CaAuAlSi2 (I-4m2)

This crystal was built from CaPdAlSi2 (I-4m2) by replacing Pd by Au.

We optimised the atoms and lattice with plane-wave r2SCAN in our DFT code, keeping the symmetry. For comparison we relaxed it with the machine-learned potential MACE-MPA-0 and LAK (VASP).

Computing times, on virtual CPUs of a shared AMD EPYC server
Method | k-points | One run
r2SCAN (our DFT code) | 9×9×9 | 52 s on 1 CPU
r2SCAN (VASP) | 9×9×9 | not given
LAK (VASP) | 9×9×9 | not given
mBEEF (VASP) | 9×9×9 | not given
HSE12s (our DFT code) | 7×7×7 | 64 s on 2 CPUs
HSE06 (our DFT code) | 7×7×7 | 64 s on 2 CPUs
MACE-MPA-0 | n/a | under 1 s on 1 CPU
One run is the wall time to compute the 5-atom cell from scratch, at fixed geometry with those k-points, plus any analysis of its bands, orbitals and charges, which differs between methods.

A machine-learned potential finds that this structure, once disturbed, distorts and gains at least 17 meV per atom. The density of states is a broadened average over interpolated bands, and can be 20% or more from the value at the Fermi level itself.

The crystal is tetragonal (I-4m2). Its primitive cell in POSCAR format:
CaAuAlSi2
1.0
0 0 -4.2688
0 -4.2688 0
-5.1193 2.1344 2.1344
Al Si Ca Au
1 2 1 1
Direct
0.75 0.25 0.5
0.6137 0.6137 0.2275
0.3863 0.3863 0.7725
0 0 0
0.25 0.75 0.5

Property | Method and value
Formation energy (eV/atom) | r2SCAN gives −0.417, MACE-MPA-0 gives −0.423, LAK gives −0.286
Volume per atom (Å³) | r2SCAN gives 18.66, MACE-MPA-0 gives 18.32, LAK gives 18.80
Density of states at E_F (states/eV per atom) | r2SCAN gives 0.20, LAK gives 0.19
Highest phonon at Γ (cm⁻¹) | r2SCAN gives 464, MACE-MPA-0 gives 397

It has no band gap in r2SCAN. It has none in HSE12s or HSE06 either.

At 0 K, r2SCAN finds it unstable, with imaginary vibration at the zone centre (down to 103i cm⁻¹).